Relaxed structures: LaYAl2O6

Biaxial strain was applied to LaYAl2O6 in the (0001) plane. Positive strain is tensile. The atoms and the rest of the lattice relaxed, so that the only stress is the imposed one.

LaYAl2O6 (R32), -1.2% biaxial strain in the (0001) plane, relaxed in PBE (VASP):
{"group": "R32", "cell": {"a": 5.298, "c": 13.076}, "sites": [["Al", "6c", 0, 0, 0.2502], ["La", "3a", 0, 0, 0], ["O", "9d", 0, 0.4522, 0], ["O", "9e", 0, 0.5704, 0.5], ["Y", "3b", 0, 0, 0.5]]}

LaYAl2O6 (R32), +1.2% biaxial strain in the (0001) plane, relaxed in PBE (VASP):
{"group": "R32", "cell": {"a": 5.427, "c": 12.928}, "sites": [["Al", "6c", 0, 0, 0.2504], ["La", "3a", 0, 0, 0], ["O", "9d", 0, 0.4458, 0], ["O", "9e", 0, 0.5752, 0.5], ["Y", "3b", 0, 0, 0.5]]}

LaYAl2O6 (R32), +2.4% biaxial strain in the (0001) plane, relaxed in PBE (VASP):
{"group": "R32", "cell": {"a": 5.491, "c": 12.861}, "sites": [["Al", "6c", 0, 0, 0.2505], ["La", "3a", 0, 0, 0], ["O", "9d", 0, 0.443, 0], ["O", "9e", 0, 0.5773, 0.5], ["Y", "3b", 0, 0, 0.5]]}

LaYAl2O6 (R32), +2.4% biaxial strain in the (0001) plane, other dimensions held, relaxed in PBE (VASP):
{"group": "R32", "cell": {"a": 5.491, "c": 13.001}, "sites": [["Al", "6c", 0, 0, 0.2506], ["La", "3a", 0, 0, 0], ["O", "9d", 0, 0.443, 0], ["O", "9e", 0, 0.5777, 0.5], ["Y", "3b", 0, 0, 0.5]]}
